Relaxed structures: ReSTe

Sheets with different numbers of (0001) layers were taken from layered ReSTe, stacked as in the bulk. Indices refer to the conventional cell of the ordered crystal (R3m). Each sheet stands free in vacuum, and its atoms and in-plane lattice relaxed.

ReSTe (R3m), relaxed in PBE+D3(BJ) (VASP):
{"group": "R3m", "cell": {"a": 3.237, "c": 19.671}, "sites": [["Re", "3a", 0, 0, 0.989], ["S", "3a", 0, 0, 0.2494], ["Te", "3a", 0, 0, 0.4276]]}

ReSTe (R3m), relaxed in r2SCAN+rVV10 (VASP):
{"group": "R3m", "cell": {"a": 3.287, "c": 20.033}, "sites": [["Re", "3a", 0, 0, 0.0104], ["S", "3a", 0, 0, 0.7472], ["Te", "3a", 0, 0, 0.5763]]}

ReSTe (R3m), relaxed in rev-vdW-DF2 (CP2K):
{"group": "R3m", "cell": {"a": 3.305, "c": 19.991}, "sites": [["Re", "3a", 0, 0, 0.9886], ["S", "3a", 0, 0, 0.2519], ["Te", "3a", 0, 0, 0.4255]]}

A sheet of ReSTe (R3m), 1 layer, unstable to distortion according to a learned potential, relaxed in r2SCAN+rVV10 (VASP):
3
Lattice="3.2522 0 0 -1.6261 2.8165 0 0 0 16.5037" pbc="T T F"
Te 0 1.878 6.509
Re 0 0 8.567
S 0 1.878 9.996

A sheet of ReSTe (R3m), 1 layer, unstable to distortion according to a learned potential, relaxed in rev-vdW-DF2 (CP2K):
3
Lattice="3.271 0 0 -1.6355 2.8327 0 0 0 16.5037" pbc="T T F"
Te 0 1.888 6.476
Re 0 0 8.582
S 0 1.888 10.012

A sheet of ReSTe (R3m), 2 layers, relaxed in PBE+D3(BJ) (VASP):
6
Lattice="3.2253 0 0 -1.6126 2.7932 0 0 0 23.0427" pbc="T T F"
Te 0 1.862 6.448
Re 0 0 8.545
S 0 1.862 9.984
Te 1.613 0.931 13.055
Re 0 1.862 15.138
S 1.613 0.931 16.588

A sheet of ReSTe (R3m), 2 layers, relaxed in rev-vdW-DF2 (CP2K):
6
Lattice="3.2929 0 0 -1.6464 2.8517 0 0 0 23.0427" pbc="T T F"
Te 0 1.901 6.432
Re 0 0 8.521
S 0 1.901 9.926
Te 1.646 0.951 13.105
Re 0 1.901 15.179
S 1.646 0.951 16.596

A sheet of ReSTe (R3m), 4 layers, relaxed in PBE+D3(BJ) (VASP):
12
Lattice="3.2307 0 0 -1.6154 2.7979 0 0 0 36.1207" pbc="T T F"
Te 0 1.865 6.414
Re 0 0 8.508
S 0 1.865 9.944
Te 1.615 0.933 13.015
Re 0 1.865 15.092
S 1.615 0.933 16.529
Te 0 0 19.593
Re 1.615 0.933 21.669
S 0 0 23.107
Te 0 1.865 26.169
Re 0 0 28.249
S 0 1.865 29.696

A sheet of ReSTe (R3m), 4 layers, relaxed in rev-vdW-DF2 (CP2K):
12
Lattice="3.2981 0 0 -1.6491 2.8563 0 0 0 36.1207" pbc="T T F"
Te 0 1.904 6.292
Re 0 0 8.378
S 0 1.904 9.78
Te 1.649 0.952 12.975
Re 0 1.904 15.05
S 1.649 0.952 16.454
Te 0 0 19.657
Re 1.649 0.952 21.732
S 0 0 23.137
Te 0 1.904 26.324
Re 0 0 28.396
S 0 1.904 29.81
